Trigonal LaCuPCl from first principles

The starting structure is that of LaCuO2 (R-3m), with O replaced by equal parts of P and Cl in one ordered arrangement.

Method
The geometry is from PBE (VASP, 520 eV cutoff) under symmetry constraints. Single-point runs followed with the hybrid PBEsol0 (VASP). Values from the machine-learned potential PET-MAD-S 1.6 follow a separate relaxation.

Computing times, on virtual CPUs of a shared server
Method | k-points | One run
PBE (VASP) | 8×8×8 | 2.4 min on 1 CPU
PBEsol0 (VASP) | 4×4×4 | 5.1 min on 4 CPUs
PET-MAD-S 1.6 | n/a | under 1 s on 1 CPU
One run is the wall time to compute the 4-atom cell from scratch, at fixed geometry with those k-points, plus any analysis of its bands, orbitals and charges, which differs between methods.

A machine-learned potential finds that this structure, once disturbed, distorts and gains at least 322 meV per atom. The formation energy's elemental references include orthorhombic P. In PBE, the conduction edge lies off the points of symmetry and was only roughly located, which at times puts the electron mass 10% or more off.

Structure
Trigonal, R3m (No. 160, hexagonal axes), with a = 4.565 Å, c = 21.443 Å
P 3a (0, 0, 0.1050)
Cl 3a (0, 0, 0.9034)
Cu 3a (0, 0, 0.0055)
La 3a (0, 0, 0.4861)

La has 3 Cl at 3.19 and 3 P at 2.83 Å.

Properties
Band gap (eV): PBE gives 1.90, PBEsol0 gives 3.50
Formation energy (eV/atom): PBE gives −0.960, PET-MAD-S 1.6 gives −1.073
Volume per atom (Å³): PBE gives 32.25, PET-MAD-S 1.6 gives 31.81
Harmonic-mean electron mass (m_e): PBE gives 1.008
Harmonic-mean hole mass (m_e): PBE gives 1.62

In PBE the gap is indirect; the valence edge is mainly Cu d and P p.

Stability
At 0 K, PET-MAD-S 1.6 finds it unstable against strain.